Relaxed structures: SnTe

In SnTe, a fraction x of the Sn atoms was replaced by Sr. Every composition used one cell of 8 atoms with 4 of these sites, and the atoms and the lattice relaxed.

SrSn3Te4 (Pm-3m), relaxed in PBEsol (VASP):
{"group": "Pm-3m", "cell": {"a": 6.384}, "sites": [["Sn", "3c", 0, 0.5, 0.5], ["Sr", "1a", 0, 0, 0], ["Te", "1b", 0.5, 0.5, 0.5], ["Te", "3d", 0, 0, 0.5]]}

SrSn3Te4 (Pm-3m), relaxed in LDA (Quantum ESPRESSO):
{"group": "Pm-3m", "cell": {"a": 6.316}, "sites": [["Sn", "3c", 0, 0.5, 0.5], ["Sr", "1a", 0, 0, 0], ["Te", "1b", 0.5, 0.5, 0.5], ["Te", "3d", 0, 0, 0.5]]}

SrSn3Te4 (Pm-3m), relaxed in r2SCAN (VASP):
{"group": "Pm-3m", "cell": {"a": 6.465}, "sites": [["Sn", "3c", 0, 0.5, 0.5], ["Sr", "1a", 0, 0, 0], ["Te", "1b", 0.5, 0.5, 0.5], ["Te", "3d", 0, 0, 0.5]]}

SrSnTe2 (P4/mmm), relaxed in PBEsol (VASP):
{"group": "P4/mmm", "cell": {"a": 4.568, "c": 6.501}, "sites": [["Sn", "1d", 0.5, 0.5, 0.5], ["Sr", "1a", 0, 0, 0], ["Te", "1b", 0, 0, 0.5], ["Te", "1c", 0.5, 0.5, 0]]}

SrSnTe2 (P4/mmm), relaxed in LDA (Quantum ESPRESSO):
{"group": "P4/mmm", "cell": {"a": 4.516, "c": 6.428}, "sites": [["Sn", "1d", 0.5, 0.5, 0.5], ["Sr", "1a", 0, 0, 0], ["Te", "1b", 0, 0, 0.5], ["Te", "1c", 0.5, 0.5, 0]]}

SrSnTe2 (P4/mmm), relaxed in r2SCAN (VASP):
{"group": "P4/mmm", "cell": {"a": 4.63, "c": 6.586}, "sites": [["Sn", "1d", 0.5, 0.5, 0.5], ["Sr", "1a", 0, 0, 0], ["Te", "1b", 0, 0, 0.5], ["Te", "1c", 0.5, 0.5, 0]]}

Sr3SnTe4 (Pm-3m), unstable to distortion according to a learned potential, relaxed in LDA (Quantum ESPRESSO):
{"group": "Pm-3m", "cell": {"a": 6.47}, "sites": [["Sn", "1b", 0.5, 0.5, 0.5], ["Sr", "3d", 0, 0, 0.5], ["Te", "1a", 0, 0, 0], ["Te", "3c", 0, 0.5, 0.5]]}

Sr3SnTe4 (Pm-3m), unstable to distortion according to a learned potential, relaxed in r2SCAN (VASP):
{"group": "Pm-3m", "cell": {"a": 6.643}, "sites": [["Sn", "1b", 0.5, 0.5, 0.5], ["Sr", "3d", 0, 0, 0.5], ["Te", "1a", 0, 0, 0], ["Te", "3c", 0, 0.5, 0.5]]}
